Trigonal AuSbAsCl from first principles

AuSbAsCl was derived from AuSbAsI (R3m; itself made from HgTe by substitution) by replacing I by Cl.

Method
We optimised the atoms and lattice with plane-wave PBEsol in VASP, keeping the symmetry. For comparison we relaxed it with the machine-learned potential PET-MAD-S 1.6.

Computing times, on virtual CPUs of a shared server
Method | k-points | One run
PBEsol (VASP) | 12×12×12 | 3.6 min on 1 CPU
TPSS (VASP) | 12×12×12 | 4.1 min on 4 CPUs
PET-MAD-S 1.6 | n/a | under 1 s on 1 CPU
One run is the wall time to compute the 4-atom cell from scratch, at fixed geometry with those k-points, plus any analysis of its bands, orbitals and charges, which differs between methods.

A machine-learned potential finds that this structure, once disturbed, distorts and gains at least 8 meV per atom. The density of states is a broadened average over interpolated bands, and can be 20% or more from the value at the Fermi level itself. The Fermi velocity is from interpolated bands, which at times puts it 10 to 20% too low.

Structure
The crystal is trigonal (R3m). Its primitive cell in JSON:
{"lattice_angstrom": [[3.8035, 0.0, 0.0], [-1.9017, -3.2939, 0.0], [0.0, 2.1959, -7.5094]], "species": ["As", "Sb", "Cl", "Au"], "fractional": [[0.1679, 0.3357, 0.5036], [0.0315, 0.063, 0.0945], [0.6093, 0.2186, 0.8278], [0.4414, 0.8827, 0.3241]]}

Properties
Formation energy (eV/atom): PBEsol gives −0.048, PET-MAD-S 1.6 gives −0.015
Volume per atom (Å³): PBEsol gives 23.52, PET-MAD-S 1.6 gives 25.63
Density of states at E_F (states/eV per atom): PBEsol gives 0.66
Mean Fermi velocity (10⁵ m/s): PBEsol gives 4.9

It has no band gap in PBEsol.

Stability
At 0 K, PET-MAD-S 1.6 finds almost no stiffness against one strain.